LaGa2Al4 (Cmmm)

The starting structure is a calculated one from the Alexandria database (agm003461897).

r2SCAN: meta-GGA DFT (our DFT code), gave the structure
PBEsol: plane-wave DFT (our DFT code), relaxed for itself
PET-OMAD-S: machine-learned potential, relaxed for itself

Computing times, on virtual CPUs of a shared AMD EPYC server
Method | k-points | One run
r2SCAN (our DFT code) | 10×10×9 | 71 s on 1 CPU
r2SCAN (VASP) | 10×10×9 | not given
PBEsol (our DFT code) | 10×10×9 | 48 s on 1 CPU
r2SCAN+SOC (our DFT code) | 10×10×9 | 68 s on 2 CPUs
TM (VASP) | 10×10×9 | not given
HSE06 (our DFT code) | 10×10×9 | 41 s on 12 CPUs
PET-OMAD-S | n/a | under 1 s on 1 CPU
One run is the wall time to compute the 7-atom cell from scratch, at fixed geometry with those k-points, plus any analysis of its bands, orbitals and charges, which differs between methods.

The density of states is a broadened average over interpolated bands, and can be 20% or more from the value at the Fermi level itself.

Property | Method and value
Formation energy (eV/atom) | r2SCAN gives −0.323, PBEsol gives −0.304, PET-OMAD-S gives −0.240
Volume per atom (Å³) | r2SCAN gives 19.21, PBEsol gives 18.95, PET-OMAD-S gives 18.83
Bulk modulus (GPa) | PET-OMAD-S gives 70
Density of states at E_F (states/eV per atom) | r2SCAN gives 0.50, PBEsol gives 0.56
Highest phonon at Γ (cm⁻¹) | PBEsol gives 297, PET-OMAD-S gives 282

It has no band gap in r2SCAN. It has none in HSE06 either.

At 0 K, PET-OMAD-S finds no imaginary vibration in a supercell of 14 atoms.

The crystal is orthorhombic, Cmmm (No. 65), with a = 4.257 Å, b = 14.866 Å, c = 4.249 Å. Its sites are Al 4i (0, 0.3093, 0), 4j (0, 0.1868, 1/2); Ga 4j (0, 0.4152, 1/2); La 2a (0, 0, 0).